Relaxed structures: Mg2FeH6

Shear strain was applied to Mg2FeH6 between [110] and [001]. The strain is the decrease of the right angle between them, in hundredths of a radian. Only the atoms relaxed in the strained cells.

Mg2FeH6 (Fm-3m), relaxed in WC (GPAW):
{"group": "Fm-3m", "cell": {"a": 6.353}, "sites": [["Fe", "4a", 0, 0, 0], ["H", "24e", 0, 0, 0.245], ["Mg", "8c", 0.25, 0.25, 0.25]]}

Mg2FeH6 (Fm-3m), relaxed in BLYP (SIESTA):
{"group": "Fm-3m", "cell": {"a": 6.466}, "sites": [["Fe", "4a", 0, 0, 0], ["H", "24e", 0, 0, 0.2413], ["Mg", "8c", 0.25, 0.25, 0.25]]}

Mg2FeH6 (Fm-3m), +2.25% shear strain between [110] and [001], relaxed in r2SCAN (VASP):
{"group": "C2/m", "cell": {"a": 7.689, "b": 4.487, "c": 4.487, "beta": 124.4}, "sites": [["Fe", "2a", 0, 0, 0], ["H", "4i", 0.2437, 0, 0.2416], ["H", "8j", 0.0009, 0.2436, 0.7572], ["Mg", "4i", 0.2499, 0.5, 0.2503]]}

Mg2FeH6 (Fm-3m), +2.25% shear strain between [110] and [001], relaxed in PBEsol (VASP):
{"group": "C2/m", "cell": {"a": 7.678, "b": 4.48, "c": 4.481, "beta": 124.4}, "sites": [["Fe", "2a", 0, 0, 0], ["H", "4i", 0.2449, 0, 0.2428], ["H", "8j", 0.0011, 0.2449, 0.7561], ["Mg", "4i", 0.2499, 0.5, 0.2505]]}

Mg2FeH6 (Fm-3m), +2.25% shear strain between [110] and [001], relaxed in WC (GPAW):
{"group": "C2/m", "cell": {"a": 7.698, "b": 4.492, "c": 4.493, "beta": 124.4}, "sites": [["Fe", "2a", 0, 0, 0], ["H", "4i", 0.245, 0, 0.2429], ["H", "8j", 0.0011, 0.245, 0.756], ["Mg", "4i", 0.2499, 0.5, 0.2506]]}

Mg2FeH6 (Fm-3m), +4.5% shear strain between [110] and [001], relaxed in r2SCAN (VASP):
{"group": "C2/m", "cell": {"a": 7.607, "b": 4.487, "c": 4.488, "beta": 123.54}, "sites": [["Fe", "2a", 0, 0, 0], ["H", "4i", 0.2437, 0, 0.24], ["H", "8j", 0.0021, 0.2436, 0.7583], ["Mg", "4i", 0.2495, 0.5, 0.2504]]}

Mg2FeH6 (Fm-3m), +4.5% shear strain between [110] and [001], relaxed in PBEsol (VASP):
{"group": "C2/m", "cell": {"a": 7.596, "b": 4.48, "c": 4.481, "beta": 123.54}, "sites": [["Fe", "2a", 0, 0, 0], ["H", "4i", 0.245, 0, 0.2408], ["H", "8j", 0.0022, 0.2449, 0.7572], ["Mg", "4i", 0.2495, 0.5, 0.251]]}

Mg2FeH6 (Fm-3m), +4.5% shear strain between [110] and [001], relaxed in WC (GPAW):
{"group": "C2/m", "cell": {"a": 7.616, "b": 4.492, "c": 4.493, "beta": 123.54}, "sites": [["Fe", "2a", 0, 0, 0], ["H", "4i", 0.2451, 0, 0.2409], ["H", "8j", 0.0022, 0.245, 0.7571], ["Mg", "4i", 0.2495, 0.5, 0.2511]]}

Mg2FeH6 (Fm-3m), +6.75% shear strain between [110] and [001], relaxed in r2SCAN (VASP):
{"group": "C2/m", "cell": {"a": 7.525, "b": 4.487, "c": 4.489, "beta": 122.67}, "sites": [["Fe", "2a", 0, 0, 0], ["H", "4i", 0.2437, 0, 0.2388], ["H", "8j", 0.0034, 0.2436, 0.7595], ["Mg", "4i", 0.2488, 0.5, 0.2503]]}

Mg2FeH6 (Fm-3m), +6.75% shear strain between [110] and [001], relaxed in PBEsol (VASP):
{"group": "C2/m", "cell": {"a": 7.514, "b": 4.48, "c": 4.483, "beta": 122.67}, "sites": [["Fe", "2a", 0, 0, 0], ["H", "4i", 0.245, 0, 0.239], ["H", "8j", 0.0034, 0.2448, 0.7582], ["Mg", "4i", 0.2489, 0.5, 0.2512]]}

Mg2FeH6 (Fm-3m), +6.75% shear strain between [110] and [001], relaxed in WC (GPAW):
{"group": "C2/m", "cell": {"a": 7.534, "b": 4.492, "c": 4.495, "beta": 122.67}, "sites": [["Fe", "2a", 0, 0, 0], ["H", "4i", 0.2451, 0, 0.2391], ["H", "8j", 0.0034, 0.2449, 0.7581], ["Mg", "4i", 0.2489, 0.5, 0.2513]]}

Mg2FeH6 (Fm-3m), +6.75% shear strain between [110] and [001], relaxed in BLYP (SIESTA):
{"group": "C2/m", "cell": {"a": 7.669, "b": 4.573, "c": 4.575, "beta": 122.67}, "sites": [["Fe", "2a", 0, 0, 0], ["H", "4i", 0.2413, 0, 0.2391], ["H", "8j", 0.0043, 0.2413, 0.7628], ["Mg", "4i", 0.2484, 0.5, 0.2482]]}
